Computed properties of TaV3Co4Si4 (Pm)

TaV3Co4Si4 was modelled from HfCoSi (Pnma) by replacing 75% of the Hf by V in an ordered pattern, then replacing Hf by Ta.

How was it computed?
We optimised the atoms and lattice with plane-wave r2SCAN in VASP, keeping the symmetry. We then ran M11-L (VASP) on the result. For comparison we relaxed it with PBEsol (VASP) and the machine-learned potential PET-OMat-S.

Computing times, on virtual CPUs of a shared Intel Xeon server
Method | k-points | One run
r2SCAN (VASP) | 5×9×5 | not given
r2SCAN (GPAW) | 5×9×5 | 8.1 min on 8 CPUs
PBEsol (VASP) | 5×9×5 | not given
M11-L (VASP) | 5×9×5 | not given
PET-OMat-S | n/a | under 1 s on 1 CPU
One run is the wall time to compute the 12-atom cell from scratch, at fixed geometry with those k-points, plus any analysis of its bands, orbitals and charges, which differs between methods.

The properties listed below are for a state with no moment on Co. M11-L is a meta-GGA of the Minnesota family, with one local exchange at short range and another at long range. The density of states is a broadened average over interpolated bands, and can be 20% or more from the value at the Fermi level itself.

What does the calculation predict?
Property | Method and value
Formation energy (eV/atom) | r2SCAN gives −0.585, PBEsol gives −0.692, PET-OMat-S gives −0.620
Volume per atom (Å³) | r2SCAN gives 12.11, PBEsol gives 12.01, PET-OMat-S gives 12.40
Bulk modulus (GPa) | PET-OMat-S gives 210
Density of states within 0.4 eV of E_F (states/eV per atom) | r2SCAN gives 0.58, PBEsol gives 0.69, M11-L gives 0.47

It has no band gap in r2SCAN, and the states at the Fermi level are mainly Co d and V d.

What is known of its stability?
At 0 K, PET-OMat-S finds no imaginary vibration in a supercell of 24 atoms.

Where are the atoms?
Monoclinic, Pm (No. 6), with a = 6.004 Å, b = 3.547 Å, c = 6.824 Å, β = 90.3°
Si 1a (0.770, 0, 0.376), 1b (0.241, 1/2, 0.615), 1b (0.718, 1/2, 0.880), 1a (0.272, 0, 0.131)
Co 1a (0.639, 0, 0.063), 1b (0.354, 1/2, 0.939), 1b (0.859, 1/2, 0.562), 1a (0.142, 0, 0.438)
V 1a (0.526, 0, 0.674), 1b (0.481, 1/2, 0.321), 1b (0.975, 1/2, 0.179)
Ta 1a (0.023, 0, 0.823)